Relaxed structures: La3ZnO

One point defect at a time was put into La3ZnO: Zn vacancy; La-on-Zn antisite. The perfect cell has 30 atoms. Its lattice was held, and the atoms relaxed.

La3ZnO (Imma), relaxed in r2SCAN:
{"group": "Imma", "cell": {"a": 7.209, "b": 10.067, "c": 6.949}, "sites": [["La", "4e", 0, 0.25, 0.9258], ["La", "8g", 0.25, 0.0355, 0.25], ["O", "4a", 0, 0, 0], ["Zn", "4e", 0, 0.25, 0.4848]]}

La3ZnO (Imma), relaxed in PBEsol:
{"group": "Imma", "cell": {"a": 7.052, "b": 9.869, "c": 6.929}, "sites": [["La", "4e", 0, 0.25, 0.0552], ["La", "8g", 0.25, 0.0264, 0.75], ["O", "4a", 0, 0, 0], ["Zn", "4e", 0, 0.25, 0.5078]]}

A neutral Zn vacancy in La3ZnO (Imma), 30-atom cell, relaxed in r2SCAN:
29
Lattice="-7.2092 0 0 0 -10.0667 0 3.6046 5.0333 10.4231" pbc="T T T"
O 0 -10.04 0.023
O 0 -5.06 0.023
Zn -3.605 -2.517 0.159
La 0 -7.55 1.034
La -5.385 -4.56 1.72
La -1.825 -4.56 1.72
La -5.385 -0.474 1.72
La -1.825 -0.474 1.72
La -3.605 -7.55 2.727
Zn 0 -2.517 3.318
O -3.605 -5.037 3.466
O -3.605 0.004 3.466
La -3.605 -2.517 4.139
La -1.767 -5.557 5.161
La 1.767 -5.557 5.161
La -1.767 0.524 5.161
La 1.767 0.524 5.161
La 0 -2.517 6.277
Zn -3.605 2.517 6.841
O 0 -5.052 6.936
O 0 0.019 6.936
Zn -3.605 -2.517 7.055
La 0 2.517 7.671
La -1.825 -4.548 8.69
La 1.825 -4.548 8.69
La -1.825 -0.486 8.69
La 1.825 -0.486 8.69
La -3.605 2.517 9.805
Zn 0 -2.517 10.236

A neutral Zn vacancy in La3ZnO (Imma), 30-atom cell, relaxed in PBEsol:
29
Lattice="-7.0517 0 0 0 -9.8686 0 3.5258 4.9343 10.3938" pbc="T T T"
O 0 -9.821 0.022
O 0 -4.982 0.022
Zn -3.526 -2.467 0.118
La 0 -7.401 0.813
La -5.267 -4.557 1.711
La -1.785 -4.557 1.711
La -5.267 -0.377 1.711
La -1.785 -0.377 1.711
La -3.526 -7.401 2.851
Zn 0 -2.467 3.358
O -3.526 -4.956 3.456
O -3.526 0.022 3.456
La -3.526 -2.467 3.937
La -1.747 -5.335 5.168
La 1.747 -5.335 5.168
La -1.747 0.401 5.168
La 1.747 0.401 5.168
La 0 -2.467 6.398
O 0 -4.952 6.922
Zn -3.526 -2.467 6.94
O 0 0.018 6.922
Zn -3.526 2.467 6.896
La 0 2.467 7.526
La -1.783 -4.558 8.659
La 1.783 -4.558 8.659
La -1.783 -0.376 8.659
La 1.783 -0.376 8.659
La -3.526 2.467 9.945
Zn 0 -2.467 10.257

A neutral La-on-Zn antisite in La3ZnO (Imma), 30-atom cell, relaxed in r2SCAN:
30
Lattice="-7.2092 0 0 0 -10.0667 0 3.6046 5.0333 10.4231" pbc="T T T"
Zn -3.605 -2.517 0.124
La 0 -7.55 0.403
La -5.416 -4.617 1.736
La -1.793 -4.617 1.736
La -5.416 -0.416 1.736
La -1.793 -0.416 1.736
La -3.605 -7.55 2.837
Zn 0 -2.517 3.389
O -3.605 -4.979 3.462
O -3.605 -0.055 3.462
La 0 -7.55 3.575
La -3.605 -2.517 4.084
La -5.387 -5.434 5.246
La -1.823 -5.434 5.246
La -5.387 0.401 5.246
La -1.823 0.401 5.246
La 0 -2.517 6.425
Zn -3.605 2.517 6.847
O 0 -5.004 6.985
O 0 -0.029 6.985
Zn -3.605 -2.517 7.103
La 0 2.517 7.553
La -1.804 -4.657 8.689
La 1.804 -4.657 8.689
La -1.804 -0.376 8.689
La 1.804 -0.376 8.689
La -3.605 2.517 9.819
Zn 0 -2.517 10.236
O -3.605 0.061 10.398
O -3.605 4.973 10.398

A neutral La-on-Zn antisite in La3ZnO (Imma), 30-atom cell, relaxed in PBEsol:
30
Lattice="-7.0517 0 0 0 -9.8686 0 3.5258 4.9343 10.3938" pbc="T T T"
Zn -3.526 -2.467 0.064
La 0 -7.401 0.285
La -5.296 -4.622 1.728
La -1.756 -4.622 1.728
La -5.296 -0.313 1.728
La -1.756 -0.313 1.728
La -3.526 -7.401 2.97
Zn 0 -2.467 3.431
La 0 -7.401 3.524
O -3.526 -4.911 3.452
O -3.526 -0.023 3.452
La -3.526 -2.467 3.89
La -5.264 -5.211 5.234
La -1.788 -5.211 5.234
La -5.264 0.277 5.234
La -1.788 0.277 5.234
La 0 -2.467 6.551
Zn -3.526 2.467 6.89
O 0 -4.919 6.955
Zn -3.526 -2.467 7.002
O 0 -0.015 6.955
La 0 2.467 7.386
La -1.761 -4.667 8.669
La 1.761 -4.667 8.669
La -1.761 -0.267 8.669
La 1.761 -0.267 8.669
La -3.526 2.467 9.939
Zn 0 -2.467 10.267
O -3.526 0.036 10.381
O -3.526 4.898 10.381
